Relaxed structures: PbBe2Ge2

A uniaxial stress strained PbBe2Ge2 along [100]. Positive strain is tensile. The atoms and the rest of the lattice relaxed, so that the only stress is the imposed one.

PbBe2Ge2 (P4/nmm), unstable to distortion according to a learned potential, relaxed in LDA (GPAW):
{"group": "P4/nmm", "origin": 2, "cell": {"a": 4.018, "c": 10.05}, "sites": [["Be", "2b", 0.25, 0.75, 0.5], ["Be", "2c", 0.25, 0.25, 0.8628], ["Ge", "2a", 0.25, 0.75, 0], ["Ge", "2c", 0.25, 0.25, 0.631], ["Pb", "2c", 0.25, 0.25, 0.2593]]}

PbBe2Ge2 (P4/nmm), +1.5% uniaxial strain along [100], relaxed in LDA (GPAW):
{"group": "Pmmn", "origin": 2, "cell": {"a": 4.001, "b": 4.078, "c": 9.99}, "sites": [["Be", "2a", 0.25, 0.25, 0.5002], ["Be", "2b", 0.25, 0.75, 0.1367], ["Ge", "2a", 0.25, 0.25, 0.0008], ["Ge", "2b", 0.25, 0.75, 0.3691], ["Pb", "2b", 0.25, 0.75, 0.7397]]}

PbBe2Ge2 (P4/nmm), +3% uniaxial strain along [100], relaxed in LDA (GPAW):
{"group": "Pmmn", "origin": 2, "cell": {"a": 3.979, "b": 4.139, "c": 9.914}, "sites": [["Be", "2a", 0.25, 0.25, 0.5], ["Be", "2b", 0.25, 0.75, 0.1357], ["Ge", "2a", 0.25, 0.25, 0.0019], ["Ge", "2b", 0.25, 0.75, 0.3691], ["Pb", "2b", 0.25, 0.75, 0.7395]]}

PbBe2Ge2 (P4/nmm), +4.5% uniaxial strain along [100], relaxed in LDA (GPAW):
{"group": "Pmmn", "origin": 2, "cell": {"a": 3.952, "b": 4.199, "c": 9.891}, "sites": [["Be", "2a", 0.25, 0.25, 0.4993], ["Be", "2b", 0.25, 0.75, 0.1355], ["Ge", "2a", 0.25, 0.25, 0.0028], ["Ge", "2b", 0.25, 0.75, 0.3691], ["Pb", "2b", 0.25, 0.75, 0.7395]]}

PbBe2Ge2 (P4/nmm), +4.5% uniaxial strain along [100], other dimensions held, relaxed in LDA (GPAW):
{"group": "Pmmn", "origin": 2, "cell": {"a": 4.018, "b": 4.199, "c": 10.049}, "sites": [["Be", "2a", 0.25, 0.25, 0.5003], ["Be", "2b", 0.25, 0.75, 0.1354], ["Ge", "2a", 0.25, 0.25, 0.0022], ["Ge", "2b", 0.25, 0.75, 0.3689], ["Pb", "2b", 0.25, 0.75, 0.7393]]}
